Relaxed structures: Mg7In

In Mg7In, every In atom was replaced by Zn, Ga or Sn. Each began in the structure of Mg7In, and the atoms and the lattice relaxed within its symmetry.

Mg7In (P-6m2), relaxed in BEEF-vdW (VASP) (doubtful: the k-mesh, or the interpolation on it, may be too coarse):
{"group": "P-6m2", "cell": {"a": 6.442, "c": 5.133}, "sites": [["In", "1b", 0, 0, 0.5], ["Mg", "1e", "2/3", "1/3", 0], ["Mg", "3j", 0.1694, 0.3388, 0], ["Mg", "3k", 0.5007, 0.0014, 0.5]]}

Mg7In (P-6m2), relaxed in SCAN (VASP) (doubtful: the k-mesh, or the interpolation on it, may be too coarse):
{"group": "P-6m2", "cell": {"a": 6.365, "c": 5.073}, "sites": [["In", "1b", 0, 0, 0.5], ["Mg", "1e", "2/3", "1/3", 0], ["Mg", "3j", 0.1683, 0.3366, 0], ["Mg", "3k", 0.5021, 0.0043, 0.5]]}

Mg7Zn (P-6m2), relaxed in SCAN (VASP):
{"group": "P-6m2", "cell": {"a": 6.212, "c": 5.023}, "sites": [["Mg", "1e", "2/3", "1/3", 0], ["Mg", "3j", 0.1631, 0.3262, 0], ["Mg", "3k", 0.5014, 0.0029, 0.5], ["Zn", "1b", 0, 0, 0.5]]}

Mg7Ga (P-6m2), relaxed in BEEF-vdW (VASP) (doubtful: the k-mesh, or the interpolation on it, may be too coarse):
{"group": "P-6m2", "cell": {"a": 6.336, "c": 5.055}, "sites": [["Ga", "1b", 0, 0, 0.5], ["Mg", "1e", "2/3", "1/3", 0], ["Mg", "3j", 0.1652, 0.3304, 0], ["Mg", "3k", 0.5004, 0.0007, 0.5]]}

Mg7Sn (P-6m2), relaxed in r2SCAN (our DFT code) (doubtful: the k-mesh, or the interpolation on it, may be too coarse):
{"group": "P-6m2", "cell": {"a": 6.293, "c": 5.267}, "sites": [["Mg", "1e", "2/3", "1/3", 0], ["Mg", "3j", 0.1679, 0.3358, 0], ["Mg", "3k", 0.5006, 0.0012, 0.5], ["Sn", "1b", 0, 0, 0.5]]}

Mg7Sn (P-6m2), relaxed in BEEF-vdW (VASP) (doubtful: the k-mesh, or the interpolation on it, may be too coarse):
{"group": "P-6m2", "cell": {"a": 6.322, "c": 5.342}, "sites": [["Mg", "1e", "2/3", "1/3", 0], ["Mg", "3j", 0.1684, 0.3367, 0], ["Mg", "3k", 0.5007, 0.0014, 0.5], ["Sn", "1b", 0, 0, 0.5]]}
